Relaxed structures: Co2Fe

Films of Co2Fe with (101) faces were cut to different thicknesses. Each has the bulk's composition, and bare surfaces. The in-plane lattice was held at the bulk's, and all atoms relaxed.

The (101) surface of Co2Fe (I4/mcm), 3.4 Å film, spin-polarized, relaxed in PBEsol:
6
Lattice="4.454 -0.0003 0 -1.0772 4.3217 0 0 0 15.4168" pbc="T T F"
Fe 2.792 1.122 6.505
Co 0.679 2.268 6.952
Co 2.959 3.377 7.35
Co 0.564 4.31 8.067
Co 3.921 1.098 8.465
Fe 1.808 2.243 8.912

The (101) surface of Co2Fe (I4/mcm), 5.1 Å film, spin-polarized, relaxed in PBEsol:
9
Lattice="4.454 -0.0003 0 -1.0772 4.3217 0 0 0 17.1282" pbc="T T F"
Fe 2.663 1.183 6.542
Co 0.368 2.008 6.85
Co 2.993 3.753 7.255
Co 0.577 4.161 8.168
Fe 1.873 2.246 8.564
Co 4.044 1.452 8.96
Co 3.065 3.697 9.873
Co 2.005 0.728 10.278
Fe 0.65 2.756 10.586

The (101) surface of Co2Fe (I4/mcm), 6.8 Å film, spin-polarized, relaxed in PBEsol:
12
Lattice="4.454 -0.0003 0 -1.0772 4.3217 0 0 0 18.8397" pbc="T T F"
Fe 2.729 1.104 6.584
Co 0.375 2.172 6.76
Co 3.001 3.69 7.349
Co 0.597 4.125 8.244
Fe 1.81 2.115 8.508
Co 3.976 1.371 8.864
Co 2.924 3.678 9.976
Fe 0.636 2.934 10.332
Co 1.849 0.924 10.595
Co 3.899 1.359 11.491
Co 2.071 2.877 12.08
Fe -0.283 3.945 12.256

The (101) surface of Co2Fe (I4/mcm), 8.6 Å film, spin-polarized, relaxed in PBEsol:
15
Lattice="4.454 -0.0003 0 -1.0772 4.3217 0 0 0 20.5511" pbc="T T F"
Fe 1.129 0.994 6.359
Co -0.574 2.62 6.863
Co 3.398 0.309 7.368
Fe 1.882 2.38 8.13
Co 0.137 4.235 8.322
Co -0.298 1.721 9.064
Co 3.155 3.869 10.219
Co 2.061 1.244 10.332
Fe 0.986 3.33 10.276
Co -0.266 1.696 11.487
Co 2.068 2.725 12.229
Fe -0.153 3.97 12.421
Co 3.002 0.619 13.183
Co 0.674 1.645 13.688
Fe 3.138 2.904 14.192
